Computed properties of Mg6InSn (P4/mmm)

This crystal was derived from Mg6HgSn (P4/mmm; itself made from Mg3Hg by substitution) by replacing Hg by In.

PBE: plane-wave DFT (VASP), gave the structure
SevenNet-0: machine-learned potential, relaxed for itself

Computing times, on virtual CPUs of a shared server
Method | k-points | One run
PBE (VASP) | 8×8×4 | 1.7 min on 1 CPU
r2SCAN+rVV10 (VASP) | 8×8×4 | 13 min on 1 CPU
SevenNet-0 | n/a | under 1 s on 1 CPU
One run is the wall time to compute the 8-atom cell from scratch, at fixed geometry with those k-points, plus any analysis of its bands, orbitals and charges, which differs between methods.

The density of states is a broadened average over interpolated bands, and can be 20% or more from the value at the Fermi level itself. The k-mesh alone can make changes of about 3% in the density of states, so its trend here is hardly resolved.

The crystal is tetragonal (P4/mmm). Its primitive cell in POSCAR format:
Mg6InSn
1.0
4.4983 0 0
0 4.4983 0
0 0 8.9742
Mg Sn In
6 1 1
Direct
0.5 0 0.2513
0 0.5 0.2513
0.5 0.5 0
0.5 0 0.7487
0 0.5 0.7487
0.5 0.5 0.5
0 0 0
0 0 0.5

Method | Formation energy (eV/atom) | Volume per atom (Å³) | Bulk modulus (GPa) | Density of states at E_F (states/eV per atom)
PBE | −0.110 | 22.70 | n/a | 0.42
SevenNet-0 | −0.094 | 22.79 | 38 | n/a

It has no band gap in PBE.

At 0 K, SevenNet-0 finds no imaginary vibration in a supercell of 32 atoms.